PtPd5Ge2Si (Pm)

The starting structure is that of Pd2Ge (P-62m), with 1/3 of the Ge replaced by Si and 1/6 of the Pd replaced by Pt in one ordered arrangement.

Structure relaxed by PBE in the program VASP. Relaxed separately: the machine-learned potential PET-OMat-S.

Computing times, on virtual CPUs of a shared server
Method | k-points | One run
PBE (VASP) | 6×10×6 | 3.1 min on 4 CPUs
PET-OMat-S | n/a | under 1 s on 1 CPU
One run is the wall time to compute the 9-atom cell from scratch, at fixed geometry with those k-points, plus any analysis of its bands, orbitals and charges, which differs between methods.

The density of states is a broadened average over interpolated bands, and can be 20% or more from the value at the Fermi level itself. The k-mesh alone can make changes of about 3% in the density of states, so its trend here is hardly resolved.

The crystal is monoclinic (Pm). Its primitive cell in POSCAR format:
PtPd5Ge2Si
1.0
3.3763 0 5.8326
0 -3.5379 0
3.2649 0 -5.8329
Si Ge Pd Pt
1 2 5 1
Direct
0.662 0 0.3269
0.3313 0 0.6711
0.0008 0.5 0.9988
0.9735 0.5 0.3811
0.6205 0.5 0.586
0.2654 0 0.2756
0.0013 0 0.7285
0.7297 0 0.993
0.4156 0.5 0.039

Property | Method and value
Formation energy (eV/atom) | PBE gives −0.554, PET-OMat-S gives −0.561
Volume per atom (Å³) | PBE gives 15.23, PET-OMat-S gives 15.20
Density of states at E_F (states/eV per atom) | PBE gives 0.22

It has no band gap in PBE.

At 0 K, PET-OMat-S finds a vibration that is very soft or unstable.